MgCd2Zn3S6 (Cm)

This crystal was derived from MgCd2Zn3Te6 (Cm; itself made from CdTe by substitution) by replacing Te by S.

The geometry is from HSE06 (our DFT code, 420 eV cutoff) under symmetry constraints. Values from r2SCAN (our DFT code) and the machine-learned potential MACE-MPA-0+D3(BJ) follow a separate relaxation.

Computing times, on virtual CPUs of a shared Intel Xeon server
Method | k-points | One run
HSE06 (our DFT code) | 6×6×6 | 2.5 min on 8 CPUs
r2SCAN (our DFT code) | 6×6×6 | 3.1 min on 2 CPUs
MACE-MPA-0+D3(BJ) | n/a | under 1 s on 1 CPU
One run is the wall time to compute the 12-atom cell from scratch, at fixed geometry with those k-points, plus any analysis of its bands, orbitals and charges, which differs between methods.

The formation energy's elemental references include the S8 molecule.

The crystal is monoclinic (Cm). Its primitive cell in POSCAR format:
MgCd2Zn3S6
1.0
0 -3.9659 0
-6.6237 1.983 0.0063
-1.7968 1.983 -10.1312
Mg Zn Cd S
1 3 2 6
Direct
0.3337 0 0.6673
0.9991 0.4955 0.5026
0.3337 0.5007 0.1668
0.6671 0.5038 0.8305
0.0011 0.0069 0.9954
0.6693 0.0021 0.3364
0.5014 0.3778 0.625
0.8407 0.3909 0.2905
0.4928 0.8587 0.1269
0.1753 0.3955 0.955
0.8244 0.8638 0.785
0.1615 0.8543 0.4686

Band gap (eV): HSE06 gives 2.79, r2SCAN gives 2.21
Formation energy (eV/atom): HSE06 gives −0.986, r2SCAN gives −1.023, MACE-MPA-0+D3(BJ) gives −0.888
Volume per atom (Å³): HSE06 gives 22.18, r2SCAN gives 21.93, MACE-MPA-0+D3(BJ) gives 21.77
Bulk modulus (GPa): MACE-MPA-0+D3(BJ) gives 67
Harmonic-mean electron mass (m_e): r2SCAN gives 0.197

In HSE06 the gap is direct. LDA in the program VASP disagrees on the band gap, giving 1.45 eV. The hybrid DD-RSH-CAM in our DFT code has no result, as it needs a permittivity, and no sound one was reached.

At 0 K, PBEsol in our DFT code finds no imaginary vibration at the zone centre.